Relaxed structures: CdSnO3

A uniaxial stress strained CdSnO3 along [010]. Positive strain is tensile. Indices refer to the conventional cell of the ordered crystal (C2/m). The atoms and the rest of the lattice relaxed, so that the only stress is the imposed one.

CdSnO3 (C2/m), relaxed in r2SCAN (VASP):
{"group": "C2/m", "cell": {"a": 12.098, "b": 3.256, "c": 7.271, "beta": 106.95}, "sites": [["Cd", "4i", 0.1373, 0.5, 0.3455], ["O", "4i", 0.0459, 0.5, 0.8142], ["O", "4i", 0.161, 0, 0.5604], ["O", "4i", 0.2159, 0, 0.1253], ["Sn", "4i", 0.1507, 0, 0.8281]]}

CdSnO3 (C2/m), -2.4% uniaxial strain along [010], relaxed in r2SCAN (VASP):
{"group": "C2/m", "cell": {"a": 12.1, "b": 3.178, "c": 7.373, "beta": 106.76}, "sites": [["Cd", "4i", 0.1372, 0.5, 0.3464], ["O", "4i", 0.0446, 0.5, 0.8151], ["O", "4i", 0.1619, 0, 0.5637], ["O", "4i", 0.2155, 0, 0.1238], ["Sn", "4i", 0.1518, 0, 0.8283]]}

CdSnO3 (C2/m), -2.4% uniaxial strain along [010], relaxed in PBE (VASP):
{"group": "C2/m", "cell": {"a": 12.172, "b": 3.222, "c": 7.643, "beta": 107.25}, "sites": [["Cd", "4i", 0.1349, 0.5, 0.3574], ["O", "4i", 0.0449, 0.5, 0.8068], ["O", "4i", 0.1673, 0, 0.5704], ["O", "4i", 0.2141, 0, 0.1192], ["Sn", "4i", 0.1553, 0, 0.829]]}

CdSnO3 (C2/m), -1.2% uniaxial strain along [010], relaxed in r2SCAN (VASP):
{"group": "C2/m", "cell": {"a": 12.096, "b": 3.217, "c": 7.323, "beta": 106.84}, "sites": [["Cd", "4i", 0.1372, 0.5, 0.3462], ["O", "4i", 0.0452, 0.5, 0.8146], ["O", "4i", 0.1614, 0, 0.5622], ["O", "4i", 0.2157, 0, 0.1246], ["Sn", "4i", 0.1513, 0, 0.8283]]}

CdSnO3 (C2/m), -1.2% uniaxial strain along [010], relaxed in PBE (VASP):
{"group": "C2/m", "cell": {"a": 12.158, "b": 3.262, "c": 7.601, "beta": 107.27}, "sites": [["Cd", "4i", 0.1348, 0.5, 0.3579], ["O", "4i", 0.0455, 0.5, 0.8063], ["O", "4i", 0.167, 0, 0.5693], ["O", "4i", 0.2143, 0, 0.1197], ["Sn", "4i", 0.1549, 0, 0.8293]]}

CdSnO3 (C2/m), +1.2% uniaxial strain along [010], relaxed in r2SCAN (VASP):
{"group": "C2/m", "cell": {"a": 12.101, "b": 3.295, "c": 7.218, "beta": 107.06}, "sites": [["Cd", "4i", 0.1373, 0.5, 0.3449], ["O", "4i", 0.0466, 0.5, 0.8137], ["O", "4i", 0.1605, 0, 0.5586], ["O", "4i", 0.216, 0, 0.1261], ["Sn", "4i", 0.1501, 0, 0.8279]]}

CdSnO3 (C2/m), +1.2% uniaxial strain along [010], relaxed in PBE (VASP):
{"group": "C2/m", "cell": {"a": 12.143, "b": 3.341, "c": 7.5, "beta": 107.3}, "sites": [["Cd", "4i", 0.1346, 0.5, 0.3578], ["O", "4i", 0.0467, 0.5, 0.8057], ["O", "4i", 0.1662, 0, 0.5667], ["O", "4i", 0.2147, 0, 0.1211], ["Sn", "4i", 0.154, 0, 0.8295]]}

CdSnO3 (C2/m), +2.4% uniaxial strain along [010], relaxed in r2SCAN (VASP):
{"group": "C2/m", "cell": {"a": 12.106, "b": 3.335, "c": 7.162, "beta": 107.18}, "sites": [["Cd", "4i", 0.1374, 0.5, 0.344], ["O", "4i", 0.0472, 0.5, 0.8132], ["O", "4i", 0.16, 0, 0.5567], ["O", "4i", 0.216, 0, 0.1269], ["Sn", "4i", 0.1494, 0, 0.8277]]}

CdSnO3 (C2/m), +2.4% uniaxial strain along [010], relaxed in PBE (VASP):
{"group": "C2/m", "cell": {"a": 12.136, "b": 3.38, "c": 7.449, "beta": 107.32}, "sites": [["Cd", "4i", 0.1346, 0.5, 0.3578], ["O", "4i", 0.0472, 0.5, 0.8053], ["O", "4i", 0.1658, 0, 0.5653], ["O", "4i", 0.2148, 0, 0.1218], ["Sn", "4i", 0.1535, 0, 0.8296]]}

CdSnO3 (C2/m), +2.4% uniaxial strain along [010], other dimensions held, relaxed in r2SCAN (VASP):
{"group": "C2/m", "cell": {"a": 12.099, "b": 3.335, "c": 7.27, "beta": 106.95}, "sites": [["Cd", "4i", 0.1362, 0.5, 0.3498], ["O", "4i", 0.0474, 0.5, 0.8096], ["O", "4i", 0.1627, 0, 0.5613], ["O", "4i", 0.2155, 0, 0.1244], ["Sn", "4i", 0.1513, 0, 0.8288]]}

CdSnO3 (C2/m), +2.4% uniaxial strain along [010], other dimensions held, relaxed in PBE (VASP):
{"group": "C2/m", "cell": {"a": 12.151, "b": 3.38, "c": 7.551, "beta": 107.29}, "sites": [["Cd", "4i", 0.1331, 0.5, 0.3633], ["O", "4i", 0.0477, 0.5, 0.8012], ["O", "4i", 0.1685, 0, 0.5689], ["O", "4i", 0.2144, 0, 0.1192], ["Sn", "4i", 0.1554, 0, 0.8301]]}
